Cs2TiClBr5 (I4mm)

Cs2TiClBr5 was built from Rb2HfClBr5 (I4mm) by replacing Rb by Cs, then replacing Hf by Ti.

The geometry is from r2SCAN (VASP, 450 eV cutoff) under symmetry constraints. Values from the hybrid HSE06 (VASP), PBEsol (GPAW) and the machine-learned potential PET-MAD-S 1.6 follow a separate relaxation.

Computing times, on virtual CPUs of a shared Intel Xeon server
Method | k-points | One run
r2SCAN (VASP) | 4×4×4 | not given
PBEsol (GPAW) | 4×4×4 | 2.1 min on 2 CPUs
OFR2 (VASP) | 4×4×4 | not given
TPSSh (VASP) | 2×2×2 | not given
HSE06 (VASP) | 2×2×2 | not given
PET-MAD-S 1.6 | n/a | under 1 s on 1 CPU
One run is the wall time to compute the 9-atom cell from scratch, at fixed geometry with those k-points, plus any analysis of its bands, orbitals and charges, which differs between methods. Semilocal runs correct the energies, forces and stresses of TPSSh (VASP) and HSE06 (VASP) for a coarse k-mesh, and a single run's time leaves them out.

The formation energy's elemental references include the Br2 molecule. The HSE06 k-mesh is coarse, which can put its gap about 0.05 eV off.

Property | r2SCAN | HSE06 | PBEsol | PET-MAD-S 1.6
Band gap (eV) | 1.82 | 2.82 | 1.47 | n/a
Formation energy (eV/atom) | −1.929 | −1.776 | −1.742 | −1.933
Volume per atom (Å³) | 34.49 | 35.93 | 32.68 | 34.16
Bulk modulus (GPa) | 12 | n/a | 12 | 12
Shear modulus (GPa) | 6 | n/a | 6 | 7
Debye temperature from elasticity (K) | 129 | n/a | 127 | 130
Highest TO phonon at Γ (cm⁻¹) | n/a | n/a | 317 | 313

In r2SCAN the gap is nearly direct; the valence edge is mainly Br p; the conduction edge is mainly Ti d.

At 0 K, PBEsol finds no imaginary vibration at the zone centre.

The crystal is tetragonal (I4mm). Its primitive cell in extended XYZ format, in Å:
9
Lattice="-3.7963 3.7963 5.384 3.7963 -3.7963 5.384 3.7963 3.7963 -5.384" pbc="T T T"
Cl 0 0 10.432
Br 0 0 5.563
Br -1.787 1.787 8.072
Br 1.787 1.787 8.072
Br 1.787 -1.787 8.072
Br 2.009 2.009 2.688
Cs 3.796 0 5.378
Cs 0 3.796 5.378
Ti 0 0 8.095

Ti has 5 Br at 2.53 and 1 Cl at 2.34 Å.